SrPbP (P-6m2)

SrPbP was derived from SrInAs (P-6m2; itself made from BaSi2 by substitution) by replacing As by P, then replacing In by Pb.

The geometry is from PBE (GPAW, 550 eV cutoff) under symmetry constraints. Single-point runs followed with SCAN (VASP). Values from the machine-learned potential PET-OMat-S follow a separate relaxation.

Computing times, on virtual CPUs of a shared server
Method | k-points | One run
PBE (GPAW) | 10×10×9 | 71 s on 2 CPUs
SCAN (VASP) | 10×10×9 | not given
PET-OMat-S | n/a | under 1 s on 1 CPU
One run is the wall time to compute the 3-atom cell from scratch, at fixed geometry with those k-points, plus any analysis of its bands, orbitals and charges, which differs between methods.

A machine-learned potential finds that this structure, once disturbed, distorts and gains at least 127 meV per atom. The density of states is a broadened average over interpolated bands, and can be 20% or more from the value at the Fermi level itself. The formation energy's elemental references include orthorhombic P. The Fermi velocity is from interpolated bands, which at times puts it 10 to 20% too low.

data_SrPbP
_symmetry_space_group_name_H-M 'P-6m2'
_symmetry_Int_Tables_number 187
_cell_length_a 4.875
_cell_length_b 4.875
_cell_length_c 4.357
_cell_angle_alpha 90
_cell_angle_beta 90
_cell_angle_gamma 120
loop_
_atom_site_label
_atom_site_fract_x
_atom_site_fract_y
_atom_site_fract_z
P1 0.6667 0.3333 0.5
Sr1 0 0 0
Pb1 0.3333 0.6667 0.5

Property | PBE | PET-OMat-S | SCAN
Formation energy (eV/atom) | −0.448 | −0.421 | n/a
Volume per atom (Å³) | 29.89 | 29.82 | n/a
Density of states at E_F (states/eV per atom) | 0.33 | n/a | 0.28
Mean Fermi velocity (10⁵ m/s) | 6.6 | n/a | 7.4

It has no band gap in PBE, and the states at the Fermi level are mainly P p and Pb p.

At 0 K, PET-OMat-S finds it unstable against strain.